Relaxed structures: In2AlP3

One point defect at a time was put into In2AlP3: Al-on-In antisite (site 2 of 3); P-on-In antisite (site 2 of 3). The perfect cell has 48 atoms. Its lattice was held, and the atoms relaxed.

In2AlP3 (C222), relaxed in HSE06:
{"group": "C222", "cell": {"a": 5.761, "b": 17.243, "c": 5.749}, "sites": [["Al", "4h", 0, 0.1683, 0.5], ["In", "2a", 0, 0, 0], ["In", "2c", 0, 0.5, 0.5], ["In", "4g", 0, 0.3304, 0], ["P", "4k", 0.25, 0.25, 0.7246], ["P", "8l", 0.2381, 0.0882, 0.2593]]}

In2AlP3 (started in C222), relaxed in r2SCAN+D3(BJ):
{"group": "C2", "cell": {"a": 5.73, "b": 17.186, "c": 5.736, "beta": 90.0}, "sites": [["Al", "2b", 0, 0.1683, 0.5], ["Al", "2b", 0, 0.8317, 0.5], ["In", "2a", 0, 0, 0], ["In", "2a", 0, 0.3303, 0], ["In", "2a", 0, 0.6697, 0], ["In", "2b", 0, 0.5, 0.5], ["P", "4c", 0.2377, 0.9117, 0.7405], ["P", "4c", 0.2378, 0.0883, 0.2596], ["P", "4c", 0.25, 0.25, 0.7239]]}

A neutral Al-on-In antisite (site 2 of 3) in In2AlP3 (C222), 48-atom cell, relaxed in HSE06:
48
Lattice="2.8807 -8.6214 5.7492 2.8807 8.6214 5.7492 -11.5227 0 0" pbc="T T T"
In -0.01 0 0.026
P -7.122 -1.516 1.482
P -1.4 -1.518 1.514
P -10.135 1.512 1.512
P -4.39 1.522 1.483
Al -5.765 -2.879 2.899
Al -0.009 -2.9 2.879
In -8.609 -0.002 2.898
In -2.914 0.004 2.908
Al -5.755 2.874 2.901
Al 0.006 2.904 2.878
P -7.201 -4.333 4.147
P -1.464 -4.295 4.174
P -4.317 4.312 4.165
P 1.46 4.315 4.156
P 1.375 -1.52 4.256
P -4.472 -1.445 4.347
P -7.05 1.437 4.341
P -1.375 1.528 4.264
In -5.761 -5.705 5.749
In 0 -5.678 5.749
In -8.611 -2.908 5.735
Al -5.761 -0.003 5.749
In 0 0.001 5.749
In -8.615 2.908 5.736
In -5.761 5.7 5.749
In 0 5.684 5.749
In -2.912 -2.908 5.763
In -2.908 2.908 5.762
P -1.375 -1.52 7.242
P -7.051 -1.445 7.151
P -4.473 1.437 7.157
P 1.375 1.528 7.234
P 1.464 -4.295 7.325
P -7.205 4.312 7.333
P -1.46 4.315 7.343
P -4.322 -4.333 7.352
Al -5.757 -2.879 8.6
Al 0.009 -2.9 8.619
In -2.914 -0.002 8.6
In 2.914 0.004 8.59
Al -5.767 2.874 8.597
Al -0.006 2.904 8.621
P -4.401 -1.516 10.017
P 1.4 -1.518 9.985
P -1.388 1.512 9.987
P 4.39 1.522 10.016
In 0.01 0 11.473

A neutral Al-on-In antisite (site 2 of 3) in In2AlP3 (C222), 48-atom cell, relaxed in PBEsol:
48
Lattice="2.8676 -8.598 5.7359 2.8676 8.598 5.7359 -11.4718 0 0.0007" pbc="T T T"
In -0.011 -0.001 0.027
P -7.091 -1.51 1.477
P -1.397 -1.513 1.51
P -10.089 1.506 1.508
P -4.369 1.517 1.478
Al -5.738 -2.869 2.892
Al -0.009 -2.89 2.873
In -8.57 -0.001 2.892
In -2.902 0.003 2.902
Al -5.731 2.865 2.894
Al 0.006 2.894 2.871
P -7.169 -4.321 4.138
P 1.453 4.302 4.147
P -1.459 -4.283 4.165
P 1.371 -1.514 4.247
P -4.299 4.301 4.156
P -4.451 -1.441 4.337
P -7.019 1.433 4.331
P -1.372 1.522 4.256
In -5.736 -5.689 5.736
In 0 -5.661 5.736
In -8.572 -2.9 5.723
Al -5.736 -0.003 5.736
In 0 0.001 5.736
In -8.576 2.901 5.723
In -2.897 2.901 5.75
In -5.736 5.685 5.736
In 0 5.666 5.736
In -2.9 -2.9 5.75
P -7.022 -1.441 7.136
P -4.453 1.433 7.141
P -1.371 -1.514 7.225
P 1.371 1.522 7.216
P -4.304 -4.321 7.335
P 1.458 -4.283 7.307
P -7.174 4.301 7.317
P -1.454 4.302 7.325
Al -5.734 -2.869 8.581
Al 0.008 -2.89 8.599
In -2.903 -0.001 8.581
In 2.901 0.003 8.57
Al -5.741 2.865 8.579
Al -0.006 2.894 8.601
P -4.382 -1.51 9.996
P 1.396 -1.513 9.962
P -1.384 1.506 9.965
P 4.369 1.517 9.994
In 0.01 -0.001 11.445

A neutral Al-on-In antisite (site 2 of 3) in In2AlP3 (C222), 48-atom cell, relaxed in r2SCAN:
48
Lattice="2.8768 -8.6301 5.763 2.8768 8.6301 5.763 -11.5064 0 -0.0005" pbc="T T T"
In -0.01 0 0.026
P -7.109 -1.519 1.486
P -1.397 -1.522 1.519
P -10.122 1.515 1.516
P -4.385 1.526 1.488
Al -5.757 -2.881 2.906
Al -0.008 -2.903 2.886
In -8.596 -0.001 2.905
In -2.91 0.003 2.915
Al -5.748 2.877 2.908
Al 0.006 2.908 2.884
P -7.19 -4.337 4.153
P -1.462 -4.299 4.181
P -4.311 4.317 4.172
P 1.458 4.319 4.162
P 1.371 -1.524 4.265
P -1.371 1.532 4.273
P -4.469 -1.447 4.358
P -7.036 1.438 4.352
In -8.598 -2.911 5.749
In -8.602 2.912 5.749
In -5.753 -5.71 5.763
In 0 -5.683 5.763
In -2.908 -2.911 5.777
Al -5.753 -0.003 5.763
In 0 0.001 5.763
In -2.904 2.912 5.776
In -5.753 5.706 5.763
In 0 5.689 5.763
P -7.037 -1.447 7.168
P -4.47 1.438 7.174
P 1.463 -4.299 7.345
P -1.371 -1.524 7.261
P 1.371 1.532 7.253
P -4.315 -4.337 7.372
P -7.195 4.317 7.353
P -1.457 4.319 7.363
Al -5.749 -2.881 8.619
Al 0.009 -2.903 8.64
In -2.91 -0.001 8.62
In 2.91 0.003 8.61
Al -5.758 2.877 8.617
Al -0.006 2.908 8.641
P -4.397 -1.519 10.039
P 1.397 -1.522 10.007
P -1.383 1.515 10.009
P 4.386 1.526 10.038
In 0.011 0 11.5

A neutral Al-on-In antisite (site 2 of 3) in In2AlP3 (C222), 48-atom cell, relaxed in r2SCAN+D3(BJ):
48
Lattice="2.865 -8.5931 5.7359 2.865 8.5931 5.7359 -11.4599 0 0" pbc="T T T"
In -0.011 0 0.027
P -7.08 -1.513 1.479
P -1.392 -1.516 1.513
P -10.081 1.508 1.51
P -4.368 1.52 1.481
Al -5.733 -2.868 2.893
Al -0.008 -2.891 2.873
In -8.561 -0.001 2.892
In -2.899 0.003 2.902
Al -5.725 2.864 2.895
Al 0.006 2.895 2.871
P -7.161 -4.319 4.133
P 1.452 4.301 4.142
P -1.457 -4.281 4.16
P 1.366 -1.517 4.245
P -4.294 4.298 4.152
P -4.451 -1.441 4.338
P -7.007 1.432 4.332
P -1.366 1.526 4.254
In -5.73 -5.685 5.736
In 0 -5.657 5.736
In -8.563 -2.9 5.722
In -2.897 -2.9 5.75
Al -5.73 -0.003 5.736
In 0 0.001 5.736
In -8.567 2.9 5.721
In -5.73 5.681 5.736
In 0 5.663 5.736
In -2.893 2.9 5.751
P -7.009 -1.441 7.134
P -4.453 1.432 7.14
P -1.366 -1.517 7.227
P 1.366 1.526 7.218
P -4.299 -4.319 7.339
P 1.457 -4.281 7.311
P -7.166 4.298 7.32
P -1.452 4.301 7.33
Al -5.727 -2.868 8.579
Al 0.008 -2.891 8.599
In -2.899 -0.001 8.58
In 2.899 0.003 8.569
Al -5.735 2.864 8.577
Al -0.006 2.895 8.601
P -4.38 -1.513 9.993
P 1.392 -1.516 9.959
P -1.379 1.508 9.962
P 4.368 1.52 9.991
In 0.011 0 11.445

A neutral P-on-In antisite (site 2 of 3) in In2AlP3 (C222), 48-atom cell, relaxed in HSE06:
48
Lattice="2.8807 -8.6214 5.7492 2.8807 8.6214 5.7492 -11.5227 0 0" pbc="T T T"
In -0.008 -0.001 0.03
P -7.12 -1.517 1.48
P -1.401 -1.518 1.515
P -10.134 1.511 1.514
P -4.394 1.523 1.478
Al -5.77 -2.898 2.881
Al -0.009 -2.895 2.882
In -8.603 -0.005 2.898
In -2.92 0.007 2.9
Al -5.749 2.891 2.884
Al 0.005 2.902 2.877
P -7.199 -4.329 4.155
P -1.461 -4.295 4.171
P -4.318 4.319 4.161
P 1.456 4.304 4.166
P -4.468 -1.478 4.312
P 1.379 -1.517 4.261
P -7.055 1.474 4.315
P -1.378 1.521 4.259
In -5.761 -5.709 5.749
In 0 -5.678 5.749
In -8.61 -2.91 5.739
P -5.761 -0.002 5.749
In 0 0.002 5.749
In -2.906 2.911 5.747
In -5.761 5.702 5.749
In 0 5.684 5.749
In -2.913 -2.91 5.76
In -8.617 2.911 5.752
P -7.055 -1.478 7.186
P -1.379 -1.517 7.238
P -4.467 1.474 7.184
P 1.378 1.521 7.239
P -4.323 -4.329 7.343
P 1.461 -4.295 7.327
P -7.204 4.319 7.338
P -1.456 4.304 7.333
Al -5.753 -2.898 8.617
Al 0.009 -2.895 8.617
In -2.919 -0.005 8.6
In 2.92 0.007 8.599
Al -5.774 2.891 8.614
Al -0.005 2.902 8.621
P -4.403 -1.517 10.018
P 1.401 -1.518 9.984
P -1.389 1.511 9.984
P 4.394 1.523 10.021
In 0.008 -0.001 11.469

A neutral P-on-In antisite (site 2 of 3) in In2AlP3 (C222), 48-atom cell, relaxed in PBEsol:
48
Lattice="2.8676 -8.598 5.7359 2.8676 8.598 5.7359 -11.4718 0 0.0007" pbc="T T T"
In -0.013 -0.002 0.037
P -7.086 -1.51 1.473
P -1.406 -1.512 1.517
P -10.086 1.503 1.514
P -4.374 1.519 1.47
Al -5.747 -2.888 2.875
Al -0.012 -2.884 2.876
In -8.561 -0.007 2.892
In -2.915 0.011 2.899
Al -5.722 2.879 2.879
Al 0.006 2.893 2.871
P -7.166 -4.322 4.143
P -1.461 -4.279 4.164
P -4.299 4.308 4.151
P 1.452 4.292 4.155
P -4.461 -1.464 4.316
P 1.374 -1.512 4.251
P -7.017 1.46 4.313
P -1.373 1.516 4.251
In -5.736 -5.697 5.736
In 0 -5.656 5.736
In -8.566 -2.901 5.721
P -5.736 -0.002 5.736
In 0 0.002 5.736
In -8.576 2.902 5.738
In -2.896 2.902 5.735
In -5.736 5.686 5.736
In 0 5.664 5.736
In -2.907 -2.901 5.752
P -7.011 -1.464 7.157
P -1.375 -1.512 7.222
P -4.456 1.46 7.16
P 1.372 1.516 7.221
P -4.306 -4.322 7.33
P 1.461 -4.279 7.308
P -7.173 4.308 7.322
P -1.453 4.292 7.317
Al -5.726 -2.888 8.597
Al 0.011 -2.884 8.596
In -2.911 -0.007 8.581
In 2.915 0.011 8.573
Al -5.751 2.879 8.594
Al -0.007 2.893 8.601
P -4.387 -1.51 10
P 1.405 -1.512 9.955
P -1.387 1.503 9.959
P 4.373 1.519 10.002
In 0.012 -0.002 11.435

A neutral P-on-In antisite (site 2 of 3) in In2AlP3 (C222), 48-atom cell, relaxed in r2SCAN:
48
Lattice="2.8768 -8.6301 5.763 2.8768 8.6301 5.763 -11.5064 0 -0.0005" pbc="T T T"
In -0.009 -0.001 0.03
P -7.108 -1.521 1.484
P -1.398 -1.521 1.52
P -10.122 1.514 1.518
P -4.389 1.527 1.482
Al -5.762 -2.902 2.887
Al -0.009 -2.898 2.889
In -8.592 -0.006 2.904
In -2.916 0.008 2.907
Al -5.74 2.895 2.89
Al 0.005 2.906 2.884
P -7.189 -4.334 4.161
P -1.46 -4.299 4.178
P -4.312 4.323 4.167
P 1.454 4.308 4.173
P -4.463 -1.482 4.319
P 1.375 -1.521 4.269
P -7.045 1.479 4.32
P -1.373 1.524 4.268
In -5.753 -5.715 5.763
In 0 -5.682 5.763
In -8.596 -2.913 5.751
In -2.909 -2.913 5.774
P -5.753 -0.002 5.763
In 0 0.002 5.763
In -8.604 2.914 5.765
In -2.901 2.914 5.76
In -5.753 5.707 5.763
In 0 5.689 5.763
P -7.043 -1.482 7.206
P -4.461 1.479 7.206
P 1.461 -4.299 7.348
P -1.375 -1.521 7.256
P 1.374 1.524 7.258
P -4.317 -4.334 7.364
P -7.194 4.323 7.358
P -1.454 4.308 7.353
Al -5.744 -2.902 8.639
Al 0.01 -2.898 8.637
In -2.914 -0.006 8.622
In 2.917 0.008 8.619
Al -5.766 2.895 8.635
Al -0.005 2.906 8.642
P -4.398 -1.521 10.041
P 1.399 -1.521 10.006
P -1.384 1.514 10.008
P 4.389 1.527 10.044
In 0.01 -0.001 11.496

A neutral P-on-In antisite (site 2 of 3) in In2AlP3 (C222), 48-atom cell, relaxed in r2SCAN+D3(BJ):
48
Lattice="2.865 -8.5931 5.7359 2.865 8.5931 5.7359 -11.4599 0 0" pbc="T T T"
In -0.009 -0.001 0.032
P -7.078 -1.514 1.477
P -1.394 -1.515 1.514
P -10.079 1.506 1.513
P -4.372 1.521 1.474
Al -5.739 -2.89 2.873
Al -0.01 -2.884 2.876
In -8.554 -0.006 2.893
In -2.907 0.008 2.893
Al -5.717 2.882 2.877
Al 0.005 2.893 2.871
P -7.16 -4.316 4.141
P -4.294 4.306 4.146
P -1.456 -4.28 4.158
P 1.37 -1.514 4.25
P -1.369 1.517 4.247
P 1.449 4.289 4.153
P -4.448 -1.475 4.3
P -7.012 1.472 4.304
In -5.73 -5.69 5.736
In 0 -5.655 5.736
In -8.56 -2.901 5.725
In -2.9 -2.901 5.747
P -5.73 -0.001 5.736
In 0 0.002 5.736
In -8.569 2.901 5.739
In -2.891 2.901 5.733
In -5.73 5.682 5.736
In 0 5.662 5.736
P -7.012 -1.475 7.172
P -1.37 -1.514 7.222
P -4.448 1.472 7.168
P 1.369 1.517 7.225
P -4.3 -4.316 7.331
P 1.456 -4.28 7.314
P -7.166 4.306 7.325
P -1.449 4.289 7.319
Al -5.721 -2.89 8.599
Al 0.01 -2.884 8.596
In -2.906 -0.006 8.579
In 2.907 0.008 8.578
Al -5.743 2.882 8.595
Al -0.005 2.893 8.601
P -4.382 -1.514 9.995
P 1.394 -1.515 9.958
P -1.381 1.506 9.958
P 4.372 1.521 9.998
In 0.009 -0.001 11.44
